Relaxed structures: TiVO4

Biaxial strain was applied to a sheet of TiVO4 in its plane. Positive strain is tensile. Only the atoms relaxed in the strained cells.

A sheet of TiVO4, -0.8% biaxial strain in its plane, spin-polarized, relaxed in PBEsol (Quantum ESPRESSO):
6
Lattice="2.8835 0 0 0 5.029 0 0 0 15.3997" pbc="T T F"
O 0 1.662 6.717
O 1.442 4.218 6.725
V 0 0 7.7
Ti 1.442 2.514 7.7
O 1.442 0.811 8.675
O 0 3.367 8.683

A sheet of TiVO4, +0.8% biaxial strain in its plane, spin-polarized, relaxed in PBEsol (Quantum ESPRESSO):
6
Lattice="2.93 0 0 0 5.1101 0 0 0 15.3997" pbc="T T F"
O 0 1.688 6.741
O 1.465 4.285 6.748
V 0 0 7.7
Ti 1.465 2.555 7.7
O 1.465 0.825 8.651
O 0 3.422 8.659

A sheet of TiVO4, +1.6% biaxial strain in its plane, spin-polarized, relaxed in PBEsol (Quantum ESPRESSO):
6
Lattice="2.9533 0 0 0 5.1506 0 0 0 15.3997" pbc="T T F"
O 0 1.701 6.753
O 1.477 4.319 6.76
V 0 0 7.7
Ti 1.477 2.575 7.7
O 1.477 0.832 8.639
O 0 3.45 8.647
